Cubic BaCaAuAs from first principles

BaCaAuAs was modelled from BaCaAuSb (F-43m) by replacing Sb by As.

How was it computed?
r2SCAN: meta-GGA DFT (VASP), gave the structure
PBEsol: plane-wave DFT (Quantum ESPRESSO), relaxed for itself

Computing times, on virtual CPUs of a shared Intel Xeon server
Method | k-points | One run
r2SCAN (VASP) | 6×6×6 | not given
PBEsol (Quantum ESPRESSO) | 6×6×6 | 3.4 min on 1 CPU
SCAN (GPAW) | 6×6×6 | not given
TM (VASP) | 6×6×6 | not given
PBEsol0 (VASP) | 4×4×4 | not given
HSE06 (VASP) | 4×4×4 | not given
One run is the wall time to compute the 4-atom cell from scratch, at fixed geometry with those k-points, plus any analysis of its bands, orbitals and charges, which differs between methods.

A mobility here is the drift mobility that phonons alone allow, with no impurities, defects or alloy disorder; a Hall mobility can be 0.6 to 2 times that. It is from the Boltzmann equation at the r2SCAN geometry, with bands fitted to a separate HSE06 run and spin–orbit coupling added. The phonons and couplings are PBEsol's, as the program for them takes no meta-GGA. The phonons are adjusted to match the speeds of sound and zone-centre vibrations of r2SCAN (VASP), and PBEsol's permittivity is lowered by a rule tuned to measured ones. In tests with r2SCAN the mobility was 0.7 to 1.2 times the highest measured one for the purest crystals (Si, Ge, GaAs and InP). Across 33 crystals this ratio was typically 1.3, as it was with PBEsol, and between 0.8 and 5 in four cases out of five. A change of under about 10% can be numerical.

Where are the atoms?
The crystal is cubic (F-43m). Its primitive cell in POSCAR format:
BaCaAuAs
1.0
0 3.8227 3.8227
3.8227 0 3.8227
3.8227 3.8227 0
Ca As Ba Au
1 1 1 1
Direct
0.5 0.5 0.5
0.25 0.25 0.25
0 0 0
0.75 0.75 0.75

What does the calculation predict?
Band gap (eV): r2SCAN gives 0.71, PBEsol gives 0.35
Formation energy (eV/atom): r2SCAN gives −1.060, PBEsol gives −0.887
Volume per atom (Å³): r2SCAN gives 27.93, PBEsol gives 26.81
Electron mobility at 300 K (mean over directions), in cm²/(V s): r2SCAN gives 356

In r2SCAN the gap is indirect; the valence edge is mainly As p and Au s. The hybrid PBEsol0 in the program VASP disagrees on the band gap, giving 1.29 eV.

What is known of its stability?
At 0 K, r2SCAN finds no imaginary vibration at the zone centre.